Trigonal WMoCuAl9 from first principles

The starting structure is that of MoAl5 (P6_322), with 1/10 of the Al replaced by Cu and 1/2 of the Mo replaced by W in one ordered arrangement.

Method
r2SCAN: meta-GGA DFT (our DFT code), gave the structure
HSE06: hybrid DFT (our DFT code), at the r2SCAN geometry
PBEsol: plane-wave DFT (our DFT code), relaxed for itself
MACE-MPA-0: machine-learned potential, relaxed for itself

Computing times, on virtual CPUs of a shared AMD EPYC server
Method | k-points | One run
r2SCAN (our DFT code) | 8×8×4 | 56 s on 1 CPU
PBEsol (our DFT code) | 8×8×4 | 31 s on 1 CPU
MS0 (VASP) | 8×8×4 | not given
r2SCAN+SOC (our DFT code) | 8×8×4 | 77 s on 2 CPUs
HSE06 (our DFT code) | 8×8×4 | 53 s on 6 CPUs
MACE-MPA-0 | n/a | under 1 s on 1 CPU
PBEsol+DMFT (w2dynamics) | 8×8×4 | not given
One run is the wall time to compute the 12-atom cell from scratch, at fixed geometry with those k-points, plus any analysis of its bands, orbitals and charges, which differs between methods. DMFT's k-points and times are for primitive cells, which can have fewer atoms, and one run covers its bands and all the iterations of its loop.

HSE06 tends to make a metal's bands too wide and its moments too large, so a GGA is often nearer to measurement. The density of states is a broadened average over interpolated bands, and can be 20% or more from the value at the Fermi level itself.

Structure
data_WMoCuAl9
_symmetry_space_group_name_H-M 'P312'
_symmetry_Int_Tables_number 149
_cell_length_a 4.862
_cell_length_b 4.862
_cell_length_c 8.711
_cell_angle_alpha 90
_cell_angle_beta 90
_cell_angle_gamma 120
loop_
_atom_site_label
_atom_site_fract_x
_atom_site_fract_y
_atom_site_fract_z
Al1 0.0012 0.3257 0.2439
Al2 0.3333 0.6667 0.5
Al3 0.3333 0.6667 0
Al4 0.6667 0.3333 0.5
Cu1 0 0 0
Mo1 0.6667 0.3333 0
W1 0 0 0.5

Properties
Property | r2SCAN | HSE06 | PBEsol | MACE-MPA-0
Formation energy (eV/atom) | −0.154 | n/a | −0.136 | −0.182
Volume per atom (Å³) | 14.86 | n/a | 14.87 | 14.84
Bulk modulus (GPa) | n/a | n/a | 132 | 145
Density of states within 0.4 eV of E_F (states/eV per atom) | 0.45 | 0.39 | 0.48 | n/a
Highest phonon at Γ (cm⁻¹) | n/a | n/a | 392 | 331

It has no band gap in r2SCAN. It has none in HSE06 either. Dynamical mean-field theory (PBEsol+DMFT in w2dynamics; U = 3.2 eV and J = 0.53 eV on Mo d) describes the paramagnet at 600 K. Such results depend on U and J. The paramagnet is a Fermi liquid. It has a mass enhancement of 1.1 and no large unscreened d moment.

Stability
At 0 K, r2SCAN finds no imaginary vibration in a supercell of 216 atoms.